Relaxed structures: MnPd2Li

Films of MnPd2Li with (110) faces were cut to different thicknesses. Each has the bulk's composition, and bare surfaces. The in-plane lattice was held at the bulk's, and all atoms relaxed.

The (110) surface of MnPd2Li (Fm-3m), 4.3 Å film, spin-polarized, relaxed in PBEsol:
8
Lattice="6.0116 0 0 0 4.2508 0 0 0 15.1262" pbc="T T F"
Li 0 2.125 6.135
Mn 3.006 2.125 6.42
Pd 1.575 0 6.684
Pd 4.437 0 6.684
Pd 1.431 2.125 8.442
Pd 4.581 2.125 8.442
Mn 0 0 8.707
Li 3.006 0 8.991

The (110) surface of MnPd2Li (Fm-3m), 6.4 Å film, spin-polarized, relaxed in PBEsol:
12
Lattice="6.0116 0 0 0 4.2508 0 0 0 17.2525" pbc="T T F"
Li 0 2.125 6.179
Mn 3.006 2.125 6.519
Pd 1.534 0 6.61
Pd 4.478 0 6.61
Mn 0 0 8.626
Li 3.006 0 8.626
Pd 1.46 2.125 8.626
Pd 4.551 2.125 8.626
Pd 1.534 0 10.643
Pd 4.478 0 10.643
Mn 3.006 2.125 10.734
Li 0 2.125 11.073

The (110) surface of MnPd2Li (Fm-3m), 8.5 Å film, spin-polarized, relaxed in PBEsol:
16
Lattice="6.0116 0 0 0 4.2508 0 0 0 19.3787" pbc="T T F"
Li 0 2.125 6.135
Mn 3.006 2.125 6.436
Pd 1.532 0 6.649
Pd 4.48 0 6.649
Pd 1.478 2.125 8.556
Pd 4.534 2.125 8.556
Mn 0 0 8.697
Li 3.006 0 8.694
Li 0 2.125 10.685
Mn 3.006 2.125 10.682
Pd 1.528 0 10.823
Pd 4.484 0 10.823
Pd 1.474 2.125 12.73
Pd 4.538 2.125 12.73
Mn 0 0 12.943
Li 3.006 0 13.243
